Relaxed structures: V2Sn3S6Se4

In V2Sn3S6Se4, every V atom was replaced by Nb, Mo, Ta or W. Each began in the structure of V2Sn3S6Se4, and the atoms and the lattice relaxed within its symmetry.

V2Sn3S6Se4 (P3m1), spin-polarized, unstable to distortion according to a learned potential, relaxed in r2SCAN+rVV10 (VASP):
{"group": "P3m1", "cell": {"a": 3.6, "c": 29.889}, "sites": [["S", "1b", "1/3", "2/3", 0.2498], ["S", "1b", "1/3", "2/3", 0.8465], ["S", "1c", "2/3", "1/3", 0.3478], ["S", "1c", "2/3", "1/3", 0.5536], ["S", "1c", "2/3", "1/3", 0.747], ["S", "1c", "2/3", "1/3", 0.9486], ["Se", "1b", "1/3", "2/3", 0.0536], ["Se", "1b", "1/3", "2/3", 0.4528], ["Se", "1b", "1/3", "2/3", 0.6452], ["Se", "1c", "2/3", "1/3", 0.1583], ["Sn", "1a", 0, 0, 0.3977], ["Sn", "1a", 0, 0, 0.7968], ["Sn", "1a", 0, 0, 0.9985], ["V", "1a", 0, 0, 0.2099], ["V", "1a", 0, 0, 0.5938]]}

Nb2Sn3S6Se4 (P3m1), relaxed in rev-vdW-DF2 (VASP):
{"group": "P3m1", "cell": {"a": 3.617, "c": 29.846}, "sites": [["Nb", "1a", 0, 0, 0.2067], ["Nb", "1a", 0, 0, 0.5972], ["S", "1b", "1/3", "2/3", 0.2539], ["S", "1b", "1/3", "2/3", 0.8482], ["S", "1c", "2/3", "1/3", 0.3467], ["S", "1c", "2/3", "1/3", 0.5499], ["S", "1c", "2/3", "1/3", 0.747], ["S", "1c", "2/3", "1/3", 0.9467], ["Se", "1b", "1/3", "2/3", 0.0536], ["Se", "1b", "1/3", "2/3", 0.4536], ["Se", "1b", "1/3", "2/3", 0.6518], ["Se", "1c", "2/3", "1/3", 0.1521], ["Sn", "1a", 0, 0, 0.3976], ["Sn", "1a", 0, 0, 0.7977], ["Sn", "1a", 0, 0, 0.9974]]}

Mo2Sn3S6Se4 (P3m1), unstable to distortion according to a learned potential, relaxed in rev-vdW-DF2 (VASP):
{"group": "P3m1", "cell": {"a": 3.581, "c": 29.656}, "sites": [["Mo", "1a", 0, 0, 0.2087], ["Mo", "1a", 0, 0, 0.5951], ["S", "1b", "1/3", "2/3", 0.254], ["S", "1b", "1/3", "2/3", 0.8476], ["S", "1c", "2/3", "1/3", 0.3459], ["S", "1c", "2/3", "1/3", 0.5497], ["S", "1c", "2/3", "1/3", 0.7449], ["S", "1c", "2/3", "1/3", 0.9475], ["Se", "1b", "1/3", "2/3", 0.0559], ["Se", "1b", "1/3", "2/3", 0.4543], ["Se", "1b", "1/3", "2/3", 0.6489], ["Se", "1c", "2/3", "1/3", 0.1548], ["Sn", "1a", 0, 0, 0.3974], ["Sn", "1a", 0, 0, 0.7964], ["Sn", "1a", 0, 0, 0.9989]]}

Ta2Sn3S6Se4 (P3m1), relaxed in rev-vdW-DF2 (VASP):
{"group": "P3m1", "cell": {"a": 3.614, "c": 29.996}, "sites": [["S", "1b", "1/3", "2/3", 0.2533], ["S", "1b", "1/3", "2/3", 0.8482], ["S", "1c", "2/3", "1/3", 0.3469], ["S", "1c", "2/3", "1/3", 0.5506], ["S", "1c", "2/3", "1/3", 0.7475], ["S", "1c", "2/3", "1/3", 0.9465], ["Se", "1b", "1/3", "2/3", 0.053], ["Se", "1b", "1/3", "2/3", 0.4533], ["Se", "1b", "1/3", "2/3", 0.6515], ["Se", "1c", "2/3", "1/3", 0.1525], ["Sn", "1a", 0, 0, 0.3975], ["Sn", "1a", 0, 0, 0.798], ["Sn", "1a", 0, 0, 0.997], ["Ta", "1a", 0, 0, 0.2066], ["Ta", "1a", 0, 0, 0.5975]]}

W2Sn3S6Se4 (P3m1), unstable to distortion according to a learned potential, relaxed in rev-vdW-DF2 (VASP):
{"group": "P3m1", "cell": {"a": 3.58, "c": 29.847}, "sites": [["S", "1b", "1/3", "2/3", 0.2533], ["S", "1b", "1/3", "2/3", 0.8479], ["S", "1c", "2/3", "1/3", 0.3463], ["S", "1c", "2/3", "1/3", 0.5506], ["S", "1c", "2/3", "1/3", 0.7458], ["S", "1c", "2/3", "1/3", 0.947], ["Se", "1b", "1/3", "2/3", 0.0547], ["Se", "1b", "1/3", "2/3", 0.4539], ["Se", "1b", "1/3", "2/3", 0.6489], ["Se", "1c", "2/3", "1/3", 0.155], ["Sn", "1a", 0, 0, 0.3974], ["Sn", "1a", 0, 0, 0.797], ["Sn", "1a", 0, 0, 0.9981], ["W", "1a", 0, 0, 0.2083], ["W", "1a", 0, 0, 0.5957]]}

Mo2Sn3S6Se4 (P3m1), held on the lattice of V2Sn3S6Se4, relaxed in r2SCAN+rVV10 (VASP):
{"group": "P3m1", "cell": {"a": 3.6, "c": 29.892}, "sites": [["Mo", "1a", 0, 0, 0.2089], ["Mo", "1a", 0, 0, 0.5949], ["S", "1b", "1/3", "2/3", 0.2532], ["S", "1b", "1/3", "2/3", 0.8463], ["S", "1c", "2/3", "1/3", 0.3477], ["S", "1c", "2/3", "1/3", 0.5505], ["S", "1c", "2/3", "1/3", 0.7467], ["S", "1c", "2/3", "1/3", 0.9486], ["Se", "1b", "1/3", "2/3", 0.0537], ["Se", "1b", "1/3", "2/3", 0.4528], ["Se", "1b", "1/3", "2/3", 0.6475], ["Se", "1c", "2/3", "1/3", 0.1563], ["Sn", "1a", 0, 0, 0.3977], ["Sn", "1a", 0, 0, 0.7966], ["Sn", "1a", 0, 0, 0.9986]]}

Mo2Sn3S6Se4 (P3m1), held on the lattice of V2Sn3S6Se4, relaxed in rev-vdW-DF2 (VASP):
{"group": "P3m1", "cell": {"a": 3.601, "c": 29.449}, "sites": [["Mo", "1a", 0, 0, 0.2086], ["Mo", "1a", 0, 0, 0.5952], ["S", "1b", "1/3", "2/3", 0.2539], ["S", "1b", "1/3", "2/3", 0.8477], ["S", "1c", "2/3", "1/3", 0.3458], ["S", "1c", "2/3", "1/3", 0.5499], ["S", "1c", "2/3", "1/3", 0.7448], ["S", "1c", "2/3", "1/3", 0.9473], ["Se", "1b", "1/3", "2/3", 0.056], ["Se", "1b", "1/3", "2/3", 0.4544], ["Se", "1b", "1/3", "2/3", 0.6491], ["Se", "1c", "2/3", "1/3", 0.1547], ["Sn", "1a", 0, 0, 0.3974], ["Sn", "1a", 0, 0, 0.7964], ["Sn", "1a", 0, 0, 0.9989]]}
